Computed properties of KBiNb2O6 (I-42m)

This crystal was derived from KScTi2O6 (I-42m; itself made from SrTiO3 by substitution) by replacing Ti by Nb, then replacing Sc by Bi.

PBEsol: plane-wave DFT (VASP), gave the structure
SevenNet-0: machine-learned potential, relaxed for itself

Computing times, on virtual CPUs of a shared server
Method | k-points | One run
PBEsol (VASP) | 8×8×8 | 4.1 min on 1 CPU
rSCAN (VASP) | 8×8×8 | 2.8 min on 4 CPUs
SevenNet-0 | n/a | under 1 s on 1 CPU
One run is the wall time to compute the 10-atom cell from scratch, at fixed geometry with those k-points, plus any analysis of its bands, orbitals and charges, which differs between methods.

A machine-learned potential finds that this structure, once disturbed, distorts and gains at least 17 meV per atom. The density of states is a broadened average over interpolated bands, and can be 20% or more from the value at the Fermi level itself.

The crystal is tetragonal (I-42m). Its primitive cell in POSCAR format:
KBiNb2O6
1.0
-2.8163 2.8163 4.0328
2.8163 -2.8163 4.0328
2.8163 2.8163 -4.0328
O K Bi Nb
6 1 1 2
Direct
0.5281 0.5281 0.5745
0.0464 0.4719 0
0.4719 0.0464 0
0.9536 0.9536 0.4255
0.5 0 0.5
0 0.5 0.5
0 0 0
0.5 0.5 0
0.75 0.25 0.5
0.25 0.75 0.5

At 0 K, SevenNet-0 finds it unstable, with imaginary vibration at the zone centre (down to 82i cm⁻¹).

Property | PBEsol | SevenNet-0
Formation energy (eV/atom) | −2.240 | −2.087
Volume per atom (Å³) | 12.79 | 13.41
Density of states at E_F (states/eV per atom) | 0.33 | n/a

It has no band gap in PBEsol, and the states at the Fermi level are mainly Nb d and Bi p.